Relaxed structures: Hg5S4Te

In Hg5S4Te, every Hg atom was replaced by Zn, Cd or Pb. Each began in the structure of Hg5S4Te, and the atoms and the lattice relaxed within its symmetry.

Hg5S4Te (P3m1), relaxed in PBEsol:
{"group": "P3m1", "cell": {"a": 4.235, "c": 34.828}, "sites": [["Hg", "1a", 0, 0, 0.0003], ["Hg", "1a", 0, 0, 0.1918], ["Hg", "1a", 0, 0, 0.383], ["Hg", "1a", 0, 0, 0.5745], ["Hg", "1a", 0, 0, 0.7879], ["Hg", "1b", "1/3", "2/3", 0.0961], ["Hg", "1b", "1/3", "2/3", 0.2874], ["Hg", "1b", "1/3", "2/3", 0.4785], ["Hg", "1b", "1/3", "2/3", 0.693], ["Hg", "1b", "1/3", "2/3", 0.9056], ["S", "1a", 0, 0, 0.0733], ["S", "1a", 0, 0, 0.2653], ["S", "1a", 0, 0, 0.4569], ["S", "1b", "1/3", "2/3", 0.1694], ["S", "1b", "1/3", "2/3", 0.3612], ["S", "1b", "1/3", "2/3", 0.5527], ["S", "1b", "1/3", "2/3", 0.765], ["S", "1b", "1/3", "2/3", 0.9773], ["Te", "1a", 0, 0, 0.6562], ["Te", "1a", 0, 0, 0.8687]]}

Zn5S4Te (P3m1), relaxed in PBEsol:
{"group": "P3m1", "cell": {"a": 3.883, "c": 31.918}, "sites": [["S", "1a", 0, 0, 0.0734], ["S", "1a", 0, 0, 0.2649], ["S", "1a", 0, 0, 0.4563], ["S", "1b", "1/3", "2/3", 0.1691], ["S", "1b", "1/3", "2/3", 0.3606], ["S", "1b", "1/3", "2/3", 0.552], ["S", "1b", "1/3", "2/3", 0.765], ["S", "1b", "1/3", "2/3", 0.9778], ["Te", "1a", 0, 0, 0.6566], ["Te", "1a", 0, 0, 0.8694], ["Zn", "1a", 0, 0, 0.0004], ["Zn", "1a", 0, 0, 0.1919], ["Zn", "1a", 0, 0, 0.3833], ["Zn", "1a", 0, 0, 0.5746], ["Zn", "1a", 0, 0, 0.7874], ["Zn", "1b", "1/3", "2/3", 0.0962], ["Zn", "1b", "1/3", "2/3", 0.2876], ["Zn", "1b", "1/3", "2/3", 0.479], ["Zn", "1b", "1/3", "2/3", 0.693], ["Zn", "1b", "1/3", "2/3", 0.9058]]}

Cd5S4Te (P3m1), relaxed in PBEsol (doubtful: two programs disagree under PBEsol):
{"group": "P3m1", "cell": {"a": 4.21, "c": 34.43}, "sites": [["Cd", "1a", 0, 0, 0.0006], ["Cd", "1a", 0, 0, 0.1918], ["Cd", "1a", 0, 0, 0.3829], ["Cd", "1a", 0, 0, 0.5741], ["Cd", "1a", 0, 0, 0.7878], ["Cd", "1b", "1/3", "2/3", 0.0962], ["Cd", "1b", "1/3", "2/3", 0.2874], ["Cd", "1b", "1/3", "2/3", 0.4784], ["Cd", "1b", "1/3", "2/3", 0.6925], ["Cd", "1b", "1/3", "2/3", 0.9055], ["S", "1a", 0, 0, 0.074], ["S", "1a", 0, 0, 0.2654], ["S", "1a", 0, 0, 0.4566], ["S", "1b", "1/3", "2/3", 0.1697], ["S", "1b", "1/3", "2/3", 0.361], ["S", "1b", "1/3", "2/3", 0.5522], ["S", "1b", "1/3", "2/3", 0.7652], ["S", "1b", "1/3", "2/3", 0.9782], ["Te", "1a", 0, 0, 0.6559], ["Te", "1a", 0, 0, 0.8691]]}

Pb5S4Te (P3m1), unstable to distortion according to a learned potential, relaxed in PBEsol:
{"group": "P3m1", "cell": {"a": 4.992, "c": 31.637}, "sites": [["Pb", "1a", 0, 0, 0.1859], ["Pb", "1a", 0, 0, 0.3739], ["Pb", "1a", 0, 0, 0.5593], ["Pb", "1a", 0, 0, 0.7759], ["Pb", "1a", 0, 0, 0.9976], ["Pb", "1b", "1/3", "2/3", 0.0909], ["Pb", "1b", "1/3", "2/3", 0.2794], ["Pb", "1b", "1/3", "2/3", 0.4683], ["Pb", "1b", "1/3", "2/3", 0.6875], ["Pb", "1b", "1/3", "2/3", 0.9042], ["S", "1a", 0, 0, 0.0841], ["S", "1a", 0, 0, 0.2736], ["S", "1a", 0, 0, 0.4624], ["S", "1b", "1/3", "2/3", 0.1796], ["S", "1b", "1/3", "2/3", 0.3671], ["S", "1b", "1/3", "2/3", 0.5548], ["S", "1b", "1/3", "2/3", 0.7753], ["S", "1b", "1/3", "2/3", 0.9937], ["Te", "1a", 0, 0, 0.6579], ["Te", "1a", 0, 0, 0.8731]]}

Cd5S4Te (P3m1), held on the lattice of Hg5S4Te, relaxed in r2SCAN:
{"group": "P3m1", "cell": {"a": 4.278, "c": 35.103}, "sites": [["Cd", "1a", 0, 0, 0.0004], ["Cd", "1a", 0, 0, 0.1918], ["Cd", "1a", 0, 0, 0.3832], ["Cd", "1a", 0, 0, 0.5749], ["Cd", "1a", 0, 0, 0.7878], ["Cd", "1b", "1/3", "2/3", 0.0961], ["Cd", "1b", "1/3", "2/3", 0.2875], ["Cd", "1b", "1/3", "2/3", 0.4789], ["Cd", "1b", "1/3", "2/3", 0.6922], ["Cd", "1b", "1/3", "2/3", 0.9051], ["S", "1a", 0, 0, 0.0737], ["S", "1a", 0, 0, 0.2651], ["S", "1a", 0, 0, 0.4565], ["S", "1b", "1/3", "2/3", 0.1694], ["S", "1b", "1/3", "2/3", 0.3608], ["S", "1b", "1/3", "2/3", 0.5522], ["S", "1b", "1/3", "2/3", 0.7651], ["S", "1b", "1/3", "2/3", 0.9779], ["Te", "1a", 0, 0, 0.6564], ["Te", "1a", 0, 0, 0.8693]]}

Cd5S4Te (P3m1), held on the lattice of Hg5S4Te, relaxed in PBEsol:
{"group": "P3m1", "cell": {"a": 4.235, "c": 34.828}, "sites": [["Cd", "1a", 0, 0, 0.0005], ["Cd", "1a", 0, 0, 0.1919], ["Cd", "1a", 0, 0, 0.3831], ["Cd", "1a", 0, 0, 0.5744], ["Cd", "1a", 0, 0, 0.7879], ["Cd", "1b", "1/3", "2/3", 0.0962], ["Cd", "1b", "1/3", "2/3", 0.2875], ["Cd", "1b", "1/3", "2/3", 0.4787], ["Cd", "1b", "1/3", "2/3", 0.6926], ["Cd", "1b", "1/3", "2/3", 0.9054], ["S", "1a", 0, 0, 0.0736], ["S", "1a", 0, 0, 0.2652], ["S", "1a", 0, 0, 0.4565], ["S", "1b", "1/3", "2/3", 0.1694], ["S", "1b", "1/3", "2/3", 0.3609], ["S", "1b", "1/3", "2/3", 0.5522], ["S", "1b", "1/3", "2/3", 0.765], ["S", "1b", "1/3", "2/3", 0.9778], ["Te", "1a", 0, 0, 0.6562], ["Te", "1a", 0, 0, 0.8692]]}
